Relaxed structures: V2Cu3Ni3

A uniaxial stress strained V2Cu3Ni3 along [010]. Positive strain is tensile. The atoms and the rest of the lattice relaxed, so that the only stress is the imposed one.

V2Cu3Ni3 (Pmmm), spin-polarized, relaxed in PBEsol (VASP):
{"group": "Pmmm", "cell": {"a": 3.46, "b": 3.6, "c": 7.422}, "sites": [["Cu", "1b", 0.5, 0, 0], ["Cu", "1e", 0, 0.5, 0], ["Cu", "1g", 0, 0.5, 0.5], ["Ni", "1d", 0.5, 0, 0.5], ["Ni", "2t", 0.5, 0.5, 0.2524], ["V", "2q", 0, 0, 0.2567]]}

V2Cu3Ni3 (Pmmm), +1.2% uniaxial strain along [010], spin-polarized, relaxed in PBEsol (VASP):
{"group": "Pmmm", "cell": {"a": 3.431, "b": 3.643, "c": 7.412}, "sites": [["Cu", "1b", 0.5, 0, 0], ["Cu", "1e", 0, 0.5, 0], ["Cu", "1g", 0, 0.5, 0.5], ["Ni", "1d", 0.5, 0, 0.5], ["Ni", "2t", 0.5, 0.5, 0.252], ["V", "2q", 0, 0, 0.2571]]}

V2Cu3Ni3 (Pmmm), +2.4% uniaxial strain along [010], spin-polarized, relaxed in PBEsol (VASP):
{"group": "Pmmm", "cell": {"a": 3.403, "b": 3.686, "c": 7.401}, "sites": [["Cu", "1b", 0.5, 0, 0], ["Cu", "1e", 0, 0.5, 0], ["Cu", "1g", 0, 0.5, 0.5], ["Ni", "1d", 0.5, 0, 0.5], ["Ni", "2t", 0.5, 0.5, 0.2518], ["V", "2q", 0, 0, 0.2574]]}

V2Cu3Ni3 (Pmmm), +3.6% uniaxial strain along [010], spin-polarized, relaxed in PBEsol (VASP):
{"group": "Pmmm", "cell": {"a": 3.374, "b": 3.73, "c": 7.396}, "sites": [["Cu", "1b", 0.5, 0, 0], ["Cu", "1e", 0, 0.5, 0], ["Cu", "1g", 0, 0.5, 0.5], ["Ni", "1d", 0.5, 0, 0.5], ["Ni", "2t", 0.5, 0.5, 0.2516], ["V", "2q", 0, 0, 0.2578]]}

V2Cu3Ni3 (Pmmm), +3.6% uniaxial strain along [010], other dimensions held, spin-polarized, relaxed in PBEsol (VASP):
{"group": "Pmmm", "cell": {"a": 3.462, "b": 3.73, "c": 7.421}, "sites": [["Cu", "1b", 0.5, 0, 0], ["Cu", "1e", 0, 0.5, 0], ["Cu", "1g", 0, 0.5, 0.5], ["Ni", "1d", 0.5, 0, 0.5], ["Ni", "2t", 0.5, 0.5, 0.2525], ["V", "2q", 0, 0, 0.2579]]}
